Relaxed structures: SnGe2Si9

In SnGe2Si9, one Sn atom in 4 was replaced by Ga, Pb or Bi. All runs used one cell of 48 atoms, in which the atoms and the lattice relaxed.

SnGe2Si9 (started in Cm), relaxed in r2SCAN+rVV10:
48
Lattice="-6.7754 1.964 -7.6511 8.5785 5.8917 0.0032 1.8027 -7.8549 -7.6472" pbc="T T T"
Si 4.578 0.001 -13.1
Si -0.184 -3.927 -12.166
Si -0.184 0.001 -12.166
Sn 1.356 -1.963 -11.798
Sn 1.356 1.964 -11.798
Si -3.254 -1.964 -10.832
Si 5.324 0 -10.828
Ge -1.9 -3.927 -10.508
Ge 6.678 -1.963 -10.504
Ge -1.9 0 -10.508
Si 2.303 -5.891 -9.431
Si 2.303 -1.963 -9.431
Si 2.303 1.964 -9.431
Si 2.303 5.892 -9.432
Si 3.604 -3.927 -9.193
Si 3.604 0.001 -9.193
Si 3.604 3.928 -9.194
Ge -0.87 -3.927 -8.254
Ge 7.708 -1.963 -8.251
Ge -0.87 0 -8.255
Ge -0.87 3.928 -8.255
Si 0.498 -5.891 -7.947
Si 0.498 -1.964 -7.948
Si 0.498 1.964 -7.948
Si 0.498 5.892 -7.948
Si 4.553 -3.927 -7.031
Si 4.553 0.001 -7.031
Si -4.025 1.964 -7.035
Si 4.553 3.928 -7.031
Si 5.841 -1.963 -6.721
Si -2.737 0 -6.725
Si 5.841 1.964 -6.721
Si -2.737 3.928 -6.725
Si 1.489 -5.891 -5.822
Si 1.489 -1.964 -5.822
Si 1.489 1.964 -5.822
Si 1.489 5.892 -5.822
Si 2.775 -3.927 -5.452
Si 2.775 0 -5.452
Si 2.775 3.928 -5.452
Si -1.986 0 -4.519
Si 6.592 1.964 -4.515
Sn -0.446 -1.964 -4.151
Sn -0.446 1.964 -4.151
Si 3.521 0 -3.181
Si 3.521 3.928 -3.181
Ge 4.875 1.964 -2.857
Si 1.801 0 -1.546

Ga substituting for Sn in SnGe2Si9 (Cm), 1 in 4, relaxed in r2SCAN:
48
Lattice="-6.772 1.949 -7.6481 8.5719 5.8696 0.0112 1.8043 -7.8401 -7.658" pbc="T T T"
Si 4.576 -0.021 -13.099
Si -0.111 -4.067 -12.157
Si -0.188 -0.032 -12.168
Sn 1.352 -2.02 -11.8
Sn 1.367 1.941 -11.791
Si -3.241 -1.98 -10.839
Si 5.324 -0.014 -10.828
Ge -1.863 -3.936 -10.535
Ge 6.709 -1.962 -10.531
Ge -1.897 -0.011 -10.506
Si 2.256 -5.879 -9.566
Si 2.307 -1.978 -9.433
Si 2.296 1.947 -9.41
Si 2.302 5.865 -9.428
Si 3.6 -3.952 -9.208
Si 3.604 -0.012 -9.193
Si 3.612 3.904 -9.185
Ge -0.868 -3.932 -8.265
Ge 7.704 -1.963 -8.262
Ge -0.876 -0.006 -8.248
Ge -0.874 3.898 -8.245
Si 0.521 -5.881 -7.987
Si 0.497 -1.969 -7.95
Si 0.498 1.946 -7.908
Si 0.495 5.861 -7.941
Si 4.551 -3.941 -7.035
Si 4.534 -0.009 -7.021
Si -4.032 1.952 -7.043
Si 4.54 3.907 -7.007
Si 5.834 -1.972 -6.728
Si -2.731 -0.001 -6.697
Si 5.836 1.946 -6.721
Si -2.722 3.892 -6.689
Si 1.489 -5.882 -5.846
Si 1.486 -1.963 -5.821
Si 1.484 5.857 -5.812
Si 1.382 1.947 -5.729
Si 2.775 -3.925 -5.457
Si 2.747 0.015 -5.449
Si 2.747 3.881 -5.442
Si -1.917 0.134 -4.51
Si 6.581 1.963 -4.513
Sn -0.455 -1.917 -4.156
Ga -0.414 1.952 -4.139
Si 3.508 -0.004 -3.186
Si 3.522 3.923 -3.184
Ge 4.87 1.956 -2.852
Si 1.781 0.025 -1.559

Ga substituting for Sn in SnGe2Si9 (Cm), 1 in 4, relaxed in PBEsol (doubtful: it relaxed to a cell whose proportions differ from the given one's by over 8%):
48
Lattice="-6.7575 1.9448 -7.6325 8.5542 5.8584 0.0108 1.8012 -7.8258 -7.6437" pbc="T T T"
Si 4.572 -0.023 -13.073
Si -0.108 -4.067 -12.133
Si -0.188 -0.032 -12.144
Sn 1.349 -2.019 -11.78
Sn 1.368 1.937 -11.77
Si -3.237 -1.977 -10.818
Si 5.311 -0.015 -10.806
Ge -1.859 -3.929 -10.514
Ge 6.694 -1.96 -10.511
Ge -1.895 -0.011 -10.483
Si 2.251 -5.867 -9.549
Si 2.302 -1.976 -9.415
Si 2.292 1.943 -9.391
Si 2.298 5.854 -9.411
Si 3.591 -3.946 -9.189
Si 3.595 -0.013 -9.176
Si 3.604 3.897 -9.167
Ge -0.864 -3.925 -8.248
Ge 7.691 -1.959 -8.246
Ge -0.872 -0.007 -8.23
Ge -0.872 3.89 -8.227
Si 0.523 -5.871 -7.971
Si 0.497 -1.966 -7.934
Si 0.499 1.942 -7.891
Si 0.495 5.849 -7.924
Si 4.544 -3.934 -7.022
Si 4.526 -0.01 -7.009
Si -4.022 1.948 -7.03
Si 4.533 3.899 -6.994
Si 5.823 -1.969 -6.718
Si -2.725 -0.002 -6.684
Si 5.824 1.941 -6.711
Si -2.716 3.885 -6.675
Si 1.491 -5.872 -5.835
Si 1.486 -1.959 -5.809
Si 1.485 5.846 -5.8
Si 1.382 1.943 -5.717
Si 2.772 -3.917 -5.447
Si 2.744 0.016 -5.44
Si 2.744 3.871 -5.433
Si -1.912 0.14 -4.501
Si 6.566 1.959 -4.505
Sn -0.456 -1.912 -4.151
Ga -0.406 1.948 -4.131
Si 3.495 -0.005 -3.18
Si 3.509 3.916 -3.178
Ge 4.856 1.952 -2.845
Si 1.774 0.026 -1.555

Ga substituting for Sn in SnGe2Si9 (Cm), 1 in 4, relaxed in r2SCAN+rVV10:
48
Lattice="-6.7619 1.9452 -7.6333 8.5583 5.8539 0.0107 1.8004 -7.8171 -7.6402" pbc="T T T"
Si 4.569 -0.018 -13.071
Si -0.114 -4.056 -12.131
Si -0.191 -0.03 -12.142
Sn 1.35 -2.014 -11.775
Sn 1.365 1.939 -11.767
Si -3.237 -1.973 -10.816
Si 5.314 -0.012 -10.804
Ge -1.861 -3.924 -10.511
Ge 6.697 -1.955 -10.506
Ge -1.895 -0.009 -10.482
Si 2.25 -5.861 -9.545
Si 2.301 -1.971 -9.412
Si 2.29 1.944 -9.39
Si 2.297 5.851 -9.409
Si 3.593 -3.939 -9.187
Si 3.596 -0.011 -9.174
Si 3.606 3.895 -9.167
Ge -0.868 -3.919 -8.248
Ge 7.691 -1.955 -8.244
Ge -0.875 -0.005 -8.232
Ge -0.874 3.89 -8.23
Si 0.518 -5.864 -7.97
Si 0.494 -1.962 -7.933
Si 0.495 1.943 -7.893
Si 0.492 5.847 -7.926
Si 4.543 -3.929 -7.02
Si 4.527 -0.007 -7.006
Si -4.026 1.949 -7.03
Si 4.534 3.898 -6.994
Si 5.825 -1.965 -6.715
Si -2.726 0.002 -6.685
Si 5.828 1.943 -6.708
Si -2.717 3.884 -6.678
Si 1.486 -5.865 -5.833
Si 1.483 -1.956 -5.809
Si 1.482 5.843 -5.802
Si 1.379 1.944 -5.718
Si 2.771 -3.913 -5.444
Si 2.743 0.017 -5.437
Si 2.744 3.871 -5.431
Si -1.917 0.138 -4.5
Si 6.568 1.96 -4.503
Sn -0.454 -1.909 -4.147
Ga -0.409 1.948 -4.13
Si 3.501 -0.004 -3.178
Si 3.515 3.913 -3.177
Ge 4.862 1.951 -2.844
Si 1.777 0.025 -1.556

Pb substituting for Sn in SnGe2Si9 (Cm), 1 in 4, relaxed in r2SCAN:
48
Lattice="-6.7995 1.9697 -7.6754 8.6079 5.909 0.0042 1.8081 -7.878 -7.6706" pbc="T T T"
Si 4.589 -0.001 -13.14
Si -0.212 -3.905 -12.21
Si -0.184 0.006 -12.204
Sn 1.358 -1.962 -11.835
Sn 1.359 1.971 -11.835
Si -3.273 -1.965 -10.864
Si 5.339 0 -10.862
Ge -1.918 -3.934 -10.539
Ge 6.69 -1.975 -10.534
Ge -1.908 0.001 -10.542
Si 2.308 -1.969 -9.462
Si 2.311 1.97 -9.466
Si 2.308 5.911 -9.459
Si 2.327 -5.91 -9.417
Si 3.616 -3.934 -9.215
Si 3.616 0 -9.222
Si 3.611 3.941 -9.223
Ge -0.874 -3.938 -8.281
Ge 7.735 -1.971 -8.276
Ge -0.871 0.001 -8.279
Ge -0.874 3.94 -8.278
Si 0.498 -5.909 -7.963
Si 0.5 -1.969 -7.972
Si 0.504 1.97 -7.979
Si 0.5 5.909 -7.971
Si 4.566 -3.931 -7.052
Si 4.574 -0.003 -7.055
Si -4.038 1.966 -7.05
Si 4.569 3.94 -7.06
Si -2.756 3.944 -6.75
Si 5.865 -1.969 -6.739
Si -2.748 -0.005 -6.749
Si 5.86 1.97 -6.742
Si 1.53 1.969 -5.868
Si 1.492 -5.908 -5.835
Si 1.493 -1.968 -5.84
Si 1.493 5.907 -5.84
Si 2.782 -3.937 -5.469
Si 2.793 -0.004 -5.473
Si 2.792 3.943 -5.473
Si -2.018 -0.035 -4.537
Si 6.615 1.967 -4.531
Sn -0.448 -1.976 -4.162
Pb -0.443 1.969 -4.162
Si 3.534 0.001 -3.19
Si 3.527 3.934 -3.189
Ge 4.893 1.97 -2.866
Si 1.815 -0.005 -1.542

Pb substituting for Sn in SnGe2Si9 (Cm), 1 in 4, relaxed in PBEsol (doubtful: it relaxed to a cell whose proportions differ from the given one's by over 8%):
48
Lattice="-6.7853 1.9662 -7.6587 8.5906 5.8984 0.0036 1.8047 -7.8636 -7.6542" pbc="T T T"
Si 4.584 0 -13.112
Si -0.213 -3.897 -12.184
Si -0.185 0.006 -12.177
Sn 1.358 -1.958 -11.812
Sn 1.359 1.967 -11.812
Si -3.271 -1.961 -10.841
Si 5.324 0 -10.84
Ge -1.918 -3.927 -10.513
Ge 6.673 -1.971 -10.509
Ge -1.907 0.001 -10.516
Si 2.322 -5.899 -9.395
Si 2.303 -1.964 -9.442
Si 2.306 1.966 -9.446
Si 2.304 5.9 -9.439
Si 3.606 -3.926 -9.195
Si 3.606 0 -9.202
Si 3.601 3.934 -9.203
Ge -0.87 -3.931 -8.261
Ge 7.721 -1.967 -8.257
Ge -0.868 0.001 -8.26
Ge -0.87 3.933 -8.258
Si 0.5 -1.965 -7.954
Si 0.503 1.967 -7.962
Si 0.5 5.898 -7.954
Si 0.496 -5.899 -7.945
Si 4.558 -3.923 -7.038
Si 4.566 -0.003 -7.042
Si -4.027 1.962 -7.036
Si 4.562 3.933 -7.046
Si 5.853 -1.965 -6.727
Si -2.743 -0.005 -6.737
Si 5.847 1.967 -6.73
Si -2.751 3.938 -6.738
Si 1.533 1.966 -5.858
Si 1.494 -5.897 -5.823
Si 1.495 -1.964 -5.829
Si 1.495 5.897 -5.829
Si 2.779 -3.93 -5.458
Si 2.791 -0.005 -5.461
Si 2.791 3.937 -5.462
Si -2.016 -0.037 -4.527
Si 6.6 1.963 -4.521
Sn -0.444 -1.973 -4.155
Pb -0.44 1.966 -4.156
Si 3.523 0.001 -3.183
Si 3.515 3.927 -3.182
Ge 4.881 1.966 -2.858
Si 1.809 -0.005 -1.538

Pb substituting for Sn in SnGe2Si9 (Cm), 1 in 4, relaxed in r2SCAN+rVV10:
48
Lattice="-6.7845 1.9655 -7.6582 8.5892 5.8962 0.0038 1.8044 -7.8609 -7.6537" pbc="T T T"
Si 4.581 -0.001 -13.111
Si -0.212 -3.897 -12.182
Si -0.185 0.006 -12.176
Sn 1.356 -1.958 -11.809
Sn 1.357 1.966 -11.809
Si -3.266 -1.96 -10.839
Si 5.328 0 -10.838
Ge -1.914 -3.926 -10.514
Ge 6.676 -1.97 -10.509
Ge -1.903 0.001 -10.516
Si 2.321 -5.897 -9.397
Si 2.302 -1.964 -9.441
Si 2.305 1.965 -9.445
Si 2.303 5.898 -9.438
Si 3.607 -3.926 -9.196
Si 3.607 0 -9.202
Si 3.602 3.932 -9.203
Ge -0.871 -3.93 -8.263
Ge 7.719 -1.967 -8.258
Ge -0.869 0.001 -8.261
Ge -0.872 3.931 -8.26
Si 0.498 -1.964 -7.955
Si 0.501 1.966 -7.962
Si 0.498 5.896 -7.954
Si 0.495 -5.896 -7.946
Si 4.558 -3.923 -7.037
Si 4.565 -0.003 -7.04
Si -4.027 1.962 -7.035
Si 4.561 3.932 -7.045
Si 5.854 -1.965 -6.726
Si -2.741 -0.005 -6.735
Si 5.848 1.966 -6.728
Si -2.748 3.936 -6.737
Si 1.527 1.965 -5.856
Si 1.49 -5.895 -5.822
Si 1.49 -1.963 -5.828
Si 1.49 5.894 -5.827
Si 2.777 -3.928 -5.457
Si 2.788 -0.004 -5.46
Si 2.787 3.935 -5.461
Si -2.015 -0.035 -4.526
Si 6.6 1.963 -4.52
Sn -0.446 -1.972 -4.153
Pb -0.442 1.965 -4.153
Si 3.527 0.001 -3.182
Si 3.519 3.926 -3.181
Ge 4.883 1.965 -2.858
Si 1.81 -0.005 -1.539

Bi substituting for Sn in SnGe2Si9 (Cm), 1 in 4, relaxed in r2SCAN:
48
Lattice="-6.7899 1.9609 -7.6822 8.5984 5.9098 0.0089 1.8027 -7.8803 -7.6845" pbc="T T T"
Si 4.581 -0.007 -13.154
Si -0.242 -3.87 -12.231
Si -0.189 -0.008 -12.219
Sn 1.374 -1.962 -11.842
Sn 1.359 1.959 -11.844
Si -3.272 -1.974 -10.883
Si 5.32 -0.006 -10.877
Ge -1.907 -0.013 -10.556
Ge -1.927 -3.95 -10.54
Ge 6.673 -1.971 -10.534
Si 2.305 -1.97 -9.463
Si 2.312 1.964 -9.468
Si 2.308 5.899 -9.458
Si 2.338 -5.91 -9.377
Si 3.62 -3.926 -9.229
Si 3.611 -0.004 -9.226
Si 3.611 3.932 -9.227
Ge -0.877 -3.937 -8.286
Ge 7.722 -1.976 -8.281
Ge -0.871 -0.01 -8.296
Ge -0.87 3.938 -8.291
Si 0.477 -5.912 -7.968
Si 0.498 -1.975 -7.978
Si 0.491 1.963 -7.999
Si 0.501 5.901 -7.974
Si 4.559 -3.937 -7.056
Si 4.567 -0.002 -7.062
Si -4.04 1.964 -7.059
Si 4.564 3.931 -7.061
Si -2.749 -0.004 -6.773
Si -2.749 3.93 -6.768
Si 5.852 -1.972 -6.746
Si 5.851 1.967 -6.742
Si 1.496 -1.976 -5.854
Si 1.57 1.965 -5.919
Si 1.492 -5.909 -5.849
Si 1.495 5.906 -5.848
Si 2.779 -3.944 -5.478
Si 2.794 -0.02 -5.472
Si 2.793 3.951 -5.471
Si -2.043 -0.081 -4.552
Si 6.603 1.967 -4.535
Sn -0.429 -1.991 -4.164
Bi -0.444 1.965 -4.167
Si 3.531 0 -3.195
Si 3.528 3.931 -3.194
Ge 4.887 1.966 -2.871
Si 1.817 -0.016 -1.551

Bi substituting for Sn in SnGe2Si9 (Cm), 1 in 4, relaxed in PBEsol (doubtful: it relaxed to a cell whose proportions differ from the given one's by over 8%):
48
Lattice="-6.7748 1.958 -7.6637 8.5799 5.8982 0.0076 1.8009 -7.8663 -7.6674" pbc="T T T"
Si 4.577 -0.007 -13.126
Si -0.242 -3.859 -12.203
Si -0.189 -0.008 -12.191
Sn 1.378 -1.957 -11.817
Sn 1.36 1.956 -11.819
Si -3.268 -1.971 -10.858
Si 5.305 -0.007 -10.854
Ge -1.925 -3.944 -10.512
Ge 6.657 -1.968 -10.508
Ge -1.905 -0.014 -10.529
Si 2.335 -5.9 -9.355
Si 2.301 -1.966 -9.44
Si 2.308 1.961 -9.446
Si 2.304 5.887 -9.435
Si 3.612 -3.918 -9.21
Si 3.602 -0.004 -9.205
Si 3.602 3.924 -9.207
Ge -0.873 -3.93 -8.265
Ge 7.708 -1.974 -8.261
Ge -0.866 -0.011 -8.276
Ge -0.866 3.931 -8.27
Si 0.498 -1.972 -7.959
Si 0.489 1.959 -7.98
Si 0.5 5.891 -7.955
Si 0.476 -5.901 -7.949
Si 4.553 -3.931 -7.042
Si 4.56 -0.002 -7.047
Si -4.03 1.962 -7.043
Si 4.556 3.924 -7.047
Si -2.744 -0.002 -6.76
Si -2.744 3.924 -6.755
Si 5.84 -1.968 -6.733
Si 5.838 1.963 -6.729
Si 1.573 1.96 -5.907
Si 1.495 -5.899 -5.837
Si 1.5 -1.974 -5.842
Si 1.498 5.895 -5.837
Si 2.778 -3.938 -5.466
Si 2.792 -0.022 -5.46
Si 2.792 3.944 -5.458
Si -2.041 -0.086 -4.541
Si 6.589 1.964 -4.525
Sn -0.422 -1.987 -4.156
Bi -0.443 1.962 -4.161
Si 3.522 -0.001 -3.188
Si 3.518 3.923 -3.187
Ge 4.875 1.962 -2.862
Si 1.811 -0.017 -1.548

Bi substituting for Sn in SnGe2Si9 (Cm), 1 in 4, relaxed in r2SCAN+rVV10:
48
Lattice="-6.7729 1.9594 -7.6626 8.578 5.8958 0.0053 1.8029 -7.8635 -7.6664" pbc="T T T"
Si 4.577 -0.006 -13.125
Si -0.238 -3.86 -12.201
Si -0.186 -0.006 -12.189
Sn 1.376 -1.955 -11.816
Sn 1.36 1.957 -11.818
Si -3.261 -1.968 -10.856
Si 5.311 -0.006 -10.853
Ge -1.919 -3.94 -10.512
Ge 6.662 -1.967 -10.51
Ge -1.9 -0.011 -10.53
Si 2.336 -5.898 -9.357
Si 2.302 -1.965 -9.441
Si 2.309 1.961 -9.447
Si 2.304 5.887 -9.437
Si 3.615 -3.917 -9.21
Si 3.605 -0.003 -9.207
Si 3.605 3.924 -9.208
Ge -0.872 -3.928 -8.267
Ge 7.708 -1.974 -8.265
Ge -0.866 -0.009 -8.277
Ge -0.866 3.93 -8.272
Si 0.478 -5.899 -7.95
Si 0.499 -1.97 -7.961
Si 0.49 1.96 -7.981
Si 0.5 5.89 -7.958
Si 4.553 -3.929 -7.042
Si 4.56 -0.002 -7.048
Si -4.028 1.962 -7.042
Si 4.556 3.923 -7.047
Si -2.74 -0.001 -6.757
Si -2.741 3.924 -6.754
Si 5.842 -1.968 -6.733
Si 5.84 1.963 -6.73
Si 1.569 1.96 -5.906
Si 1.493 -5.897 -5.835
Si 1.495 -1.972 -5.841
Si 1.493 5.894 -5.836
Si 2.776 -3.936 -5.465
Si 2.791 -0.021 -5.46
Si 2.789 3.943 -5.459
Si -2.038 -0.08 -4.539
Si 6.588 1.963 -4.525
Sn -0.426 -1.985 -4.155
Bi -0.442 1.963 -4.159
Si 3.525 -0.001 -3.188
Si 3.521 3.923 -3.187
Ge 4.877 1.962 -2.864
Si 1.813 -0.016 -1.549
